Y4Ge3 (I-43d)

Y4Ge3 was built from Ce4Ge3 (I-43d) by replacing Ce by Y.

Structure relaxed by PBEsol in the program VASP. Relaxed separately: the machine-learned potential MACE-MPA-0.

Computing times, on virtual CPUs of a shared Intel Xeon server
Method | k-points | One run
PBEsol (VASP) | 5×5×5 | 57 s on 8 CPUs
HSE06 (VASP) | 3×3×3 | 8.1 min on 12 CPUs
MACE-MPA-0 | n/a | under 1 s on 1 CPU
One run is the wall time to compute the 14-atom cell from scratch, at fixed geometry with those k-points, plus any analysis of its bands, orbitals and charges, which differs between methods.

The density of states is a broadened average over interpolated bands, and can be 20% or more from the value at the Fermi level itself.

The crystal is cubic, I-43d (No. 220), with a = 8.737 Å. Its sites are Ge 12b (0, 1/4, 0.875); Y 16c (0.184, 0.184, 0.184).

At 0 K, MACE-MPA-0 finds no imaginary vibration at the zone centre.

Property | Method and value
Formation energy (eV/atom) | PBEsol gives −0.938, MACE-MPA-0 gives −0.882
Volume per atom (Å³) | PBEsol gives 23.82, MACE-MPA-0 gives 24.75
Bulk modulus (GPa) | MACE-MPA-0 gives 65
Density of states within 0.4 eV of E_F (states/eV per atom) | PBEsol gives 0.43

It has no band gap in PBEsol, and the states at the Fermi level are mainly Y d.